Relaxed structures: GaIn2PAs2

Films of GaIn2PAs2 with (100) faces were cut to different thicknesses. Each has the bulk's composition, and bare surfaces. Indices refer to the conventional cell of the ordered crystal (I-4m2). The in-plane lattice was held at the bulk's, and all atoms relaxed.

The (100) surface of GaIn2PAs2 (I-4m2), 4.2 Å film, relaxed in PBE (VASP):
12
Lattice="4.2161 0 0 0 17.9398 0 0 0 15.1056" pbc="T T F"
As 0 16.373 5.845
As 0 9.963 6.448
P 0 4.399 6.504
In 2.108 15.235 6.925
In 2.108 3.231 7.312
Ga 2.108 9.104 7.518
Ga 0 0.134 7.587
In 0 12.201 7.794
In 0 6.265 8.181
P 2.108 13.369 8.601
As 2.108 0.993 8.658
As 2.108 7.403 9.26

The (100) surface of GaIn2PAs2 (I-4m2), 6.3 Å film, relaxed in PBE (VASP):
18
Lattice="4.2161 0 0 0 17.9398 0 0 0 17.2112" pbc="T T F"
As 0 10.371 6.22
P 0 4.509 6.277
As 0 16.594 6.292
In 2.108 3.196 6.831
Ga 2.108 9.202 6.9
In 2.108 15.151 6.875
As 2.108 1.176 8.606
In 0 5.724 8.606
As 2.108 7.387 8.606
In 0 11.691 8.606
P 2.108 13.234 8.606
Ga 0 17.654 8.606
Ga 2.108 9.202 10.311
In 2.108 15.151 10.336
In 2.108 3.196 10.38
P 0 4.509 10.934
As 0 16.594 10.919
As 0 10.371 10.991

The (100) surface of GaIn2PAs2 (I-4m2), 8.4 Å film, relaxed in PBE (VASP):
24
Lattice="4.2161 0 0 0 17.9398 0 0 0 19.3168" pbc="T T F"
P 0 4.557 6.237
As 0 10.331 6.224
As 0 16.562 6.257
In 2.108 3.291 6.903
Ga 2.108 9.231 7.024
In 2.108 15.212 7.04
Ga 0 17.796 8.428
In 0 5.846 8.471
In 0 11.782 8.49
As 2.108 1.261 8.589
As 2.108 7.459 8.741
P 2.108 13.282 8.689
P 0 4.312 10.628
As 0 16.429 10.576
As 0 10.23 10.728
In 2.108 2.812 10.827
In 2.108 14.815 10.846
Ga 2.108 8.826 10.889
Ga 0 0.261 12.293
In 0 6.242 12.277
In 0 12.261 12.414
As 2.108 1.361 13.093
As 2.108 7.592 13.06
P 2.108 13.526 13.08
